Crystal record: Ba2MnAs2O9 (P21/m)

The starting structure is that of Ba2CuP2O9 (P21/m), with Cu replaced by Mn, and P replaced by As.

VASP relaxed the atoms and the lattice in PBE+U, with PBE PAW potentials (O, Mn_pv, As, Ba_sv_GW), a 520 eV cutoff, Gaussian smearing of 0.05 eV, U = 3.9 eV on Mn d and 3×4×3 k-points along the computed cell's own vectors. r2SCAN was run once at that geometry, with no U, from the same starting spins. The spins are collinear and spin–orbit coupling is left out, so no moment has an orbital part. An atom's moment is the part within a sphere round it, so the atoms' moments needn't add up to the cell's. In a test, such moments on V to Ni lay typically 0.2 to 0.4 μB from measured ordered moments. In a test, a search of spin orders like the one below ended with antiparallel spins for three in four known antiferromagnets, and with parallel ones for seven in eight ferromagnets.

Computing times, on virtual CPUs of a shared server
Method | k-points | Work | Runs | Total CPU time
PBE+U (VASP) | 3×4×3 | 1 cell of 28 atoms, relaxed | 3 | 2.4 h
r2SCAN (VASP) | 3×4×3 | 1 cell of 28 atoms, fixed geometry | 1 | 90 min
A total includes any relaxation, mostly from another method's geometry, and further runs for band edges, spin states, other properties or references, whose cells and meshes can differ.

The atoms moved far, or the cell changed much in shape, as it relaxed. So its bonds may not be those of the starting structure. The PBE+U formation energy is against the pure elements, each relaxed by the same method but with no U on Mn. It includes the fitted corrections of Wang et al. (2021) that the Materials Project uses: −0.687 eV for each O and −1.668 eV for each Mn. In a test on known compounds, such values lay typically 0.05 eV per atom from measured enthalpies, and over 0.18 in one case of ten. It doesn't show whether the crystal is stable against other compounds.

The crystal is monoclinic, P21/m (No. 11), with a = 8.728 Å, b = 5.848 Å, c = 9.539 Å, β = 116.3°. These and the sites are of the conventional cell, and the computed one has 28 atoms.

Element | Site | Position | Spin moment in PBE+U (μB) | Spin moment in r2SCAN (μB)
O | 4f | 0.4544, 0.0001, 0.6857 | −0.04 | −0.01
O | 2e | 0.3128, 3/4, 0.0575 | 0.00 | 0.01
O | 2e | 0.3319, 1/4, 0.8639 | −0.02 | −0.01
O | 4f | 0.0330, 0.5143, 0.1848 | −0.01 | 0.00
O | 2e | 0.3324, 3/4, 0.4029 | −0.06 | −0.02
O | 2e | 0.0264, 3/4, 0.4395 | 0.00 | 0.00
O | 2e | 0.3542, 1/4, 0.4155 | 0.01 | 0.11
Mn | 2d | 1/2, 0, 1/2 | 3.09 | 2.85
As | 2e | 0.5169, 3/4, 0.2023 | 0.01 | 0.01
As | 2e | 0.0967, 3/4, 0.3017 | 0.00 | 0.00
Ba | 2e | 0.2243, 1/4, 0.0945 | 0.00 | 0.00
Ba | 2e | 0.8197, 1/4, 0.2624 | 0.00 | 0.00

Net spin moment of the 28-atom cell: PBE+U gives 6.00 μB, r2SCAN gives 6.00 μB
Formation energy: PBE+U gives −2.363 eV/atom
Volume: PBE+U gives 15.59 Å³ per atom

In PBE+U the state given has parallel spins, and a gap at the computed k-points. Its spins started with sizes of 5 μB on Mn. The crystal was first relaxed from a start with parallel spins, and one other pattern of signs was then tried at that geometry. The first state is the one given. The other had antiparallel spins that cancel, and lay 25 meV per atom of Mn above it. An order that wasn't tried may lie lower. The relaxation kept the symmetry of the atoms and their starting spins. Any distortions of under 0.02 Å were then averaged out.